Relaxed structures: W

The outermost plane of W on both faces of a (110) film of W was replaced by Ti, Mo or Au. The film has 5 atoms in its cell. They relaxed, at the in-plane lattice that an earlier step gave it.

A (110) film of W, about 11 Å thick, relaxed in PBEsol (VASP):
5
Lattice="2.7298 0 0 -0.9099 2.5737 0 0 0 21.9741" pbc="T T F"
W 0.91 1.287 6.593
W 0 0 8.747
W 0.91 1.287 10.987
W 0 0 13.227
W 0.91 1.287 15.381

A (110) film of W, about 11 Å thick, with Ti for the outermost W, spin-polarized, relaxed in PBEsol (VASP):
5
Lattice="2.7298 0 0 -0.9099 2.5737 0 0 0 21.7903" pbc="T T F"
Ti 0.91 1.287 6.505
W 0 0 8.679
W 0.91 1.287 10.895
W 0 0 13.111
Ti 0.91 1.287 15.285

A (110) film of W, about 11 Å thick, with Mo for the outermost W, relaxed in PBEsol (VASP):
5
Lattice="2.7298 0 0 -0.9099 2.5737 0 0 0 21.7903" pbc="T T F"
Mo 0.91 1.287 6.535
W 0 0 8.652
W 0.91 1.287 10.895
W 0 0 13.138
Mo 0.91 1.287 15.255

A (110) film of W, about 11 Å thick, with Au for the outermost W, relaxed in PBEsol (VASP):
5
Lattice="2.7298 0 0 -0.9099 2.5737 0 0 0 21.7903" pbc="T T F"
Au 0.91 1.287 6.388
W 0 0 8.707
W 0.91 1.287 10.895
W 0 0 13.084
Au 0.91 1.287 15.402
